Relaxed structures: CdZnSeTe

In CdZnSeTe, every Zn atom was replaced by Mg or Hg. Each began in the structure of CdZnSeTe, and the atoms and the lattice relaxed within its symmetry.

CdZnSeTe (I212121), relaxed in r2SCAN:
{"group": "I2_12_12_1", "cell": {"a": 6.142, "b": 6.157, "c": 12.085}, "sites": [["Cd", "4c", 0, 0.25, 0.6168], ["Se", "4b", 0.25, 0.4731, 0], ["Te", "4a", 0.2242, 0, 0.25], ["Zn", "4c", 0, 0.25, 0.1147]]}

CdZnSeTe (I212121), relaxed in PBEsol:
{"group": "I2_12_12_1", "cell": {"a": 6.087, "b": 6.101, "c": 12.008}, "sites": [["Cd", "4c", 0, 0.25, 0.6172], ["Se", "4b", 0.25, 0.4744, 0], ["Te", "4a", 0.2242, 0, 0.25], ["Zn", "4c", 0, 0.25, 0.1146]]}

CdZnSeTe (I212121), relaxed in r2SCAN+D3(BJ)-ATM:
{"group": "I2_12_12_1", "cell": {"a": 6.116, "b": 6.132, "c": 12.023}, "sites": [["Cd", "4c", 0, 0.25, 0.6166], ["Se", "4b", 0.25, 0.4729, 0], ["Te", "4a", 0.2242, 0, 0.25], ["Zn", "4c", 0, 0.25, 0.1148]]}

CdMgSeTe (I212121), relaxed in r2SCAN:
{"group": "I2_12_12_1", "cell": {"a": 6.274, "b": 6.28, "c": 12.531}, "sites": [["Cd", "4c", 0, 0.25, 0.1311], ["Mg", "4c", 0, 0.25, 0.6387], ["Se", "4a", 0.2426, 0.5, 0.75], ["Te", "4b", 0.25, 0.0125, 0.5]]}

CdMgSeTe (I212121), relaxed in r2SCAN+D3(BJ)-ATM:
{"group": "I2_12_12_1", "cell": {"a": 6.246, "b": 6.251, "c": 12.469}, "sites": [["Cd", "4c", 0, 0.25, 0.1311], ["Mg", "4c", 0, 0.25, 0.6388], ["Se", "4a", 0.2426, 0.5, 0.75], ["Te", "4b", 0.25, 0.013, 0.5]]}

CdHgSeTe (I212121), relaxed in PBEsol:
{"group": "I2_12_12_1", "cell": {"a": 6.306, "b": 6.309, "c": 12.599}, "sites": [["Cd", "4c", 0, 0.25, 0.1377], ["Hg", "4c", 0, 0.25, 0.6286], ["Se", "4a", 0.2481, 0.5, 0.75], ["Te", "4b", 0.25, 0.0076, 0]]}
